Relaxed structures: ScInN2

In ScInN2, every In atom was replaced by Al or Ga. Each began in the structure of ScInN2, and the atoms and the lattice relaxed within its symmetry.

ScGaN2 (P3m1), relaxed in PBE (GPAW):
{"group": "P3m1", "cell": {"a": 3.406, "c": 5.314}, "sites": [["Ga", "1c", "2/3", "1/3", 0.0012], ["N", "1a", 0, 0, 0.8932], ["N", "1c", "2/3", "1/3", 0.3766], ["Sc", "1a", 0, 0, 0.489]]}

ScGaN2 (P3m1), held on the lattice of ScInN2, relaxed in PBEsol (VASP):
{"group": "P3m1", "cell": {"a": 3.536, "c": 5.46}, "sites": [["Ga", "1c", "2/3", "1/3", 0.0058], ["N", "1a", 0, 0, 0.8934], ["N", "1c", "2/3", "1/3", 0.3736], ["Sc", "1a", 0, 0, 0.4872]]}

ScGaN2 (P3m1), held on the lattice of ScInN2, relaxed in PBE (GPAW):
{"group": "P3m1", "cell": {"a": 3.559, "c": 5.542}, "sites": [["Ga", "1c", "2/3", "1/3", 0.0053], ["N", "1a", 0, 0, 0.8902], ["N", "1c", "2/3", "1/3", 0.3766], ["Sc", "1a", 0, 0, 0.4879]]}
